Relaxed structures: TiSnS4

In TiSnS4, every Ti atom was replaced by Zr, Nb or Hf. Each began in the structure of TiSnS4, and the atoms and the lattice relaxed within its symmetry.

TiSnS4 (P-3m1), relaxed in r2SCAN+rVV10 (our DFT code):
{"group": "P-3m1", "cell": {"a": 3.547, "c": 11.716}, "sites": [["S", "2d", "1/3", "2/3", 0.3716], ["S", "2d", "1/3", "2/3", 0.8848], ["Sn", "1b", 0, 0, 0.5], ["Ti", "1a", 0, 0, 0]]}

TiSnS4 (P-3m1), relaxed in optB88-vdW (CP2K):
{"group": "P-3m1", "cell": {"a": 3.598, "c": 11.554}, "sites": [["S", "2d", "1/3", "2/3", 0.3668], ["S", "2d", "1/3", "2/3", 0.8833], ["Sn", "1b", 0, 0, 0.5], ["Ti", "1a", 0, 0, 0]]}

NbSnS4 (P-3m1), relaxed in rev-vdW-DF2 (VASP):
{"group": "P-3m1", "cell": {"a": 3.53, "c": 11.672}, "sites": [["Nb", "1a", 0, 0, 0], ["S", "2d", "1/3", "2/3", 0.3681], ["S", "2d", "1/3", "2/3", 0.873], ["Sn", "1b", 0, 0, 0.5]]}

NbSnS4 (P-3m1), relaxed in r2SCAN+rVV10 (our DFT code):
{"group": "P-3m1", "cell": {"a": 3.529, "c": 11.824}, "sites": [["Nb", "1a", 0, 0, 0], ["S", "2d", "1/3", "2/3", 0.3722], ["S", "2d", "1/3", "2/3", 0.8766], ["Sn", "1b", 0, 0, 0.5]]}

NbSnS4 (P-3m1), relaxed in optB88-vdW (CP2K):
{"group": "P-3m1", "cell": {"a": 3.581, "c": 11.691}, "sites": [["Nb", "1a", 0, 0, 0], ["S", "2d", "1/3", "2/3", 0.3678], ["S", "2d", "1/3", "2/3", 0.8744], ["Sn", "1b", 0, 0, 0.5]]}

HfSnS4 (P-3m1), relaxed in PBE+D3(BJ) (our DFT code):
{"group": "P-3m1", "cell": {"a": 3.636, "c": 11.596}, "sites": [["Hf", "1a", 0, 0, 0], ["S", "2d", "1/3", "2/3", 0.3716], ["S", "2d", "1/3", "2/3", 0.8755], ["Sn", "1b", 0, 0, 0.5]]}

NbSnS4 (P-3m1), held on the lattice of TiSnS4, relaxed in PBE+D3(BJ) (our DFT code):
{"group": "P-3m1", "cell": {"a": 3.533, "c": 11.363}, "sites": [["Nb", "1a", 0, 0, 0], ["S", "2d", "1/3", "2/3", 0.3658], ["S", "2d", "1/3", "2/3", 0.8716], ["Sn", "1b", 0, 0, 0.5]]}

NbSnS4 (P-3m1), held on the lattice of TiSnS4, relaxed in rev-vdW-DF2 (VASP):
{"group": "P-3m1", "cell": {"a": 3.551, "c": 11.551}, "sites": [["Nb", "1a", 0, 0, 0], ["S", "2d", "1/3", "2/3", 0.3674], ["S", "2d", "1/3", "2/3", 0.8726], ["Sn", "1b", 0, 0, 0.5]]}
